Relaxed structures: SnSi4

One point defect at a time was put into SnSi4: Si vacancy (site 5 of 8); Si vacancy (site 7 of 8); Sn vacancy (site 1 of 2). The perfect cell has 30 atoms. Its lattice was held, and the atoms relaxed.

A neutral Si vacancy (site 5 of 8) in SnSi4 (Cm), 30-atom cell, relaxed in PBEsol (GPAW):
29
Lattice="-5.9862 -3.4561 0.007 5.9944 -3.4703 -0.0035 1.9811 1.1438 16.3798" pbc="T T T"
Si 0.091 -4.671 1.214
Si -2.08 -1.201 1.214
Si 1.995 -1.056 1.21
Si 3.991 -2.314 1.748
Si 0 -2.313 1.752
Si -3.989 -2.303 2.467
Si 0.001 -2.313 4.094
Si 3.992 -2.313 4.09
Si 1.999 -3.595 4.57
Si -2.106 -3.398 4.573
Si 0.098 0.056 4.574
Si 1.997 -3.523 6.93
Si -2.045 -3.436 6.934
Si 0.027 0.015 6.932
Sn -0.022 -4.615 8.04
Sn 1.987 -1.181 8.037
Sn -1.994 -1.151 8.067
Si -0.013 -4.615 10.695
Si -1.994 -1.151 10.728
Si 1.991 -1.174 10.692
Si -4.01 -2.315 11.456
Si 0.005 -2.32 11.481
Si 3.987 -2.306 11.477
Si -4.026 -2.324 13.846
Si 0.023 -2.33 13.867
Si 3.988 -2.285 13.863
Sn 2.036 -3.503 14.942
Sn -2.008 -3.412 14.946
Sn -0.049 -0.028 14.941

A neutral Si vacancy (site 7 of 8) in SnSi4 (Cm), 30-atom cell, relaxed in PBEsol (GPAW):
29
Lattice="-5.9862 -3.4561 0.007 5.9944 -3.4703 -0.0035 1.9811 1.1438 16.3798" pbc="T T T"
Sn -2.016 -1.164 0.461
Si 0.003 -4.623 0.818
Si 1.993 -1.156 0.815
Si 0.085 -2.365 1.537
Si 3.989 -2.214 1.533
Si -4.096 -2.365 1.561
Si -3.999 -2.309 3.947
Si -0.018 -2.304 3.933
Si 3.99 -2.334 3.929
Si -2.004 -3.473 4.682
Si 1.985 -3.47 4.679
Si -0.011 -0.006 4.72
Si -2 -3.467 7.059
Si 1.992 -3.469 7.055
Si -0.012 -0.007 7.111
Sn -0.007 -4.601 8.144
Sn 2.006 -1.176 8.141
Sn -2.028 -1.171 8.15
Si 0.001 -4.593 10.784
Si -2.019 -1.166 10.792
Si 2.017 -1.173 10.781
Si -4.046 -2.336 11.539
Si 4.044 -2.344 11.547
Si 0 -2.252 11.55
Si 4.638 -2.658 13.911
Si 0.025 -1.58 13.914
Si 1.359 0.785 13.879
Sn 2.006 -3.474 14.548
Sn -1.997 -3.453 14.551

A neutral Sn vacancy (site 1 of 2) in SnSi4 (Cm), 30-atom cell, relaxed in PBEsol (GPAW):
29
Lattice="-5.9862 -3.4561 0.007 5.9944 -3.4703 -0.0035 1.9811 1.1438 16.3798" pbc="T T T"
Si -2.012 -1.162 0.776
Si -0.001 -4.621 0.912
Si 1.992 -1.16 0.908
Si -3.984 -2.3 1.616
Si -0.028 -2.299 1.6
Si 3.989 -2.345 1.596
Si -3.989 -2.303 4.018
Si -0.02 -2.298 4.008
Si 3.994 -2.339 4.005
Si -2.001 -3.471 4.756
Si 1.988 -3.468 4.752
Si -0.005 -0.003 4.793
Si -2 -3.471 7.133
Si 1.989 -3.467 7.129
Si -0.007 -0.004 7.186
Sn -0.008 -4.601 8.234
Sn -2.029 -1.171 8.226
Sn 2.006 -1.176 8.23
Si 0.001 -4.591 10.874
Si -2.022 -1.167 10.871
Si 2.019 -1.174 10.871
Si -4.047 -2.337 11.63
Si 4.046 -2.348 11.639
Si -0.002 -2.248 11.643
Si 4.635 -2.682 14
Si 0.003 -1.571 14.004
Si 1.369 0.79 13.974
Sn -1.996 -3.462 14.642
Sn 1.998 -3.468 14.639
